Relaxed structures: AuGaSSe

Biaxial strain was applied to AuGaSSe in the (001) plane. Positive strain is tensile. Indices refer to the conventional cell of the ordered crystal (Cm). The atoms and the rest of the lattice relaxed, so that the only stress is the imposed one.

AuGaSSe (Cm), relaxed in r2SCAN+D3(BJ) (VASP):
{"group": "Cm", "cell": {"a": 10.166, "b": 4.344, "c": 4.057, "beta": 94.73}, "sites": [["Au", "2a", 0.3819, 0.5, 0.0414], ["Ga", "2a", 0.1242, 0, 0.0224], ["S", "2a", 0.3448, 0, 0.227], ["Se", "2a", 0.1491, 0.5, 0.7092]]}

AuGaSSe (Cm), -1% biaxial strain in the (001) plane, relaxed in r2SCAN+D3(BJ) (VASP):
{"group": "Cm", "cell": {"a": 10.066, "b": 4.299, "c": 4.115, "beta": 94.17}, "sites": [["Au", "2a", 0.3819, 0.5, 0.0408], ["Ga", "2a", 0.1256, 0, 0.0202], ["S", "2a", 0.3446, 0, 0.2339], ["Se", "2a", 0.148, 0.5, 0.7051]]}

AuGaSSe (Cm), -1% biaxial strain in the (001) plane, relaxed in PBE+D3(BJ) (VASP):
{"group": "Cm", "cell": {"a": 10.253, "b": 4.293, "c": 3.889, "beta": 96.94}, "sites": [["Au", "2a", 0.3807, 0.5, 0.0245], ["Ga", "2a", 0.1245, 0, 0.0474], ["S", "2a", 0.3505, 0, 0.2401], ["Se", "2a", 0.1443, 0.5, 0.6879]]}

AuGaSSe (Cm), -0.5% biaxial strain in the (001) plane, relaxed in r2SCAN+D3(BJ) (VASP):
{"group": "Cm", "cell": {"a": 10.116, "b": 4.321, "c": 4.084, "beta": 94.44}, "sites": [["Au", "2a", 0.3819, 0.5, 0.041], ["Ga", "2a", 0.1248, 0, 0.0215], ["S", "2a", 0.3447, 0, 0.2304], ["Se", "2a", 0.1486, 0.5, 0.707]]}

AuGaSSe (Cm), -0.5% biaxial strain in the (001) plane, relaxed in PBE+D3(BJ) (VASP):
{"group": "Cm", "cell": {"a": 10.305, "b": 4.314, "c": 3.863, "beta": 97.27}, "sites": [["Au", "2a", 0.3807, 0.5, 0.0252], ["Ga", "2a", 0.124, 0, 0.0488], ["S", "2a", 0.3505, 0, 0.2367], ["Se", "2a", 0.1447, 0.5, 0.6893]]}

AuGaSSe (Cm), +0.5% biaxial strain in the (001) plane, relaxed in r2SCAN+D3(BJ) (VASP):
{"group": "Cm", "cell": {"a": 10.216, "b": 4.365, "c": 4.027, "beta": 95.05}, "sites": [["Au", "2a", 0.3819, 0.5, 0.041], ["Ga", "2a", 0.1237, 0, 0.0242], ["S", "2a", 0.345, 0, 0.2237], ["Se", "2a", 0.1494, 0.5, 0.7111]]}

AuGaSSe (Cm), +0.5% biaxial strain in the (001) plane, relaxed in PBE+D3(BJ) (VASP):
{"group": "Cm", "cell": {"a": 10.409, "b": 4.358, "c": 3.819, "beta": 97.87}, "sites": [["Au", "2a", 0.3808, 0.5, 0.0263], ["Ga", "2a", 0.1232, 0, 0.0511], ["S", "2a", 0.3504, 0, 0.2299], ["Se", "2a", 0.1456, 0.5, 0.6927]]}

AuGaSSe (Cm), +1% biaxial strain in the (001) plane, relaxed in r2SCAN+D3(BJ) (VASP):
{"group": "Cm", "cell": {"a": 10.266, "b": 4.386, "c": 3.998, "beta": 95.37}, "sites": [["Au", "2a", 0.3819, 0.5, 0.0408], ["Ga", "2a", 0.1233, 0, 0.0256], ["S", "2a", 0.3451, 0, 0.2205], ["Se", "2a", 0.1497, 0.5, 0.7131]]}

AuGaSSe (Cm), +1% biaxial strain in the (001) plane, relaxed in PBE+D3(BJ) (VASP):
{"group": "Cm", "cell": {"a": 10.461, "b": 4.379, "c": 3.799, "beta": 98.22}, "sites": [["Au", "2a", 0.3809, 0.5, 0.0266], ["Ga", "2a", 0.1229, 0, 0.052], ["S", "2a", 0.3503, 0, 0.2268], ["Se", "2a", 0.146, 0.5, 0.6945]]}

AuGaSSe (Cm), +1% biaxial strain in the (001) plane, other dimensions held, relaxed in r2SCAN+D3(BJ) (VASP):
{"group": "Cm", "cell": {"a": 10.268, "b": 4.386, "c": 4.058, "beta": 94.82}, "sites": [["Au", "2a", 0.3819, 0.5, 0.042], ["Ga", "2a", 0.1233, 0, 0.0227], ["S", "2a", 0.3441, 0, 0.2191], ["Se", "2a", 0.1507, 0.5, 0.7161]]}

AuGaSSe (Cm), +1% biaxial strain in the (001) plane, other dimensions held, relaxed in PBE+D3(BJ) (VASP):
{"group": "Cm", "cell": {"a": 10.461, "b": 4.379, "c": 3.841, "beta": 97.65}, "sites": [["Au", "2a", 0.381, 0.5, 0.0294], ["Ga", "2a", 0.1227, 0, 0.0466], ["S", "2a", 0.3491, 0, 0.2265], ["Se", "2a", 0.1472, 0.5, 0.6975]]}
